Computed properties of Pb2SbNbTe6 (P-3m1)

Pb2SbNbTe6 was built from Ba2SbNbSe6 (P-3m1; itself made from BaZrSe3 by substitution) by replacing Se by Te, then replacing Ba by Pb.

PBEsol: plane-wave DFT (Quantum ESPRESSO), gave the structure
PET-OMat-S: machine-learned potential, relaxed for itself
r2SCAN: meta-GGA DFT (VASP), at the PBEsol geometry

Computing times, on virtual CPUs of a shared server
Method | k-points | One run
PBEsol (Quantum ESPRESSO) | 5×5×5 | 94 s on 8 CPUs
r2SCAN (VASP) | 5×5×5 | not given
HSE06 (VASP) | 3×3×3 | not given
PET-OMat-S | n/a | under 1 s on 1 CPU
One run is the wall time to compute the 10-atom cell from scratch, at fixed geometry with those k-points, plus any analysis of its bands, orbitals and charges, which differs between methods.

An atom moved by 0.8 Å as the cell relaxed, so its bonds may not be those that it was built with. A machine-learned potential finds that this structure, once disturbed, distorts and gains at least 163 meV per atom. The density of states is a broadened average over interpolated bands, and can be 20% or more from the value at the Fermi level itself.

The crystal is trigonal (P-3m1). Its primitive cell in fractional coordinates:
a, b, c = 7.458, 7.458, 6.919 Å; α, β, γ = 90°, 90°, 120°
Te 0.821 0.6421 0.7721
Te 0.3579 0.179 0.7721
Te 0.821 0.179 0.7721
Te 0.179 0.3579 0.2279
Te 0.6421 0.821 0.2279
Te 0.179 0.821 0.2279
Nb 0 0 0
Sb 0 0 0.5
Pb 0.6667 0.3333 0.135
Pb 0.3333 0.6667 0.865

At 0 K, PET-OMat-S finds it unstable, with imaginary vibration at the zone centre (down to 106i cm⁻¹). In PBEsol it is unstable against its elements.

Property | Method and value
Formation energy (eV/atom) | PBEsol gives 0.024, PET-OMat-S gives −0.021
Volume per atom (Å³) | PBEsol gives 33.33, PET-OMat-S gives 36.31
Density of states at E_F (states/eV per atom) | PBEsol gives 0.63, r2SCAN gives 0.54

It has no band gap in PBEsol, and the states at the Fermi level are mainly Te p and Nb d.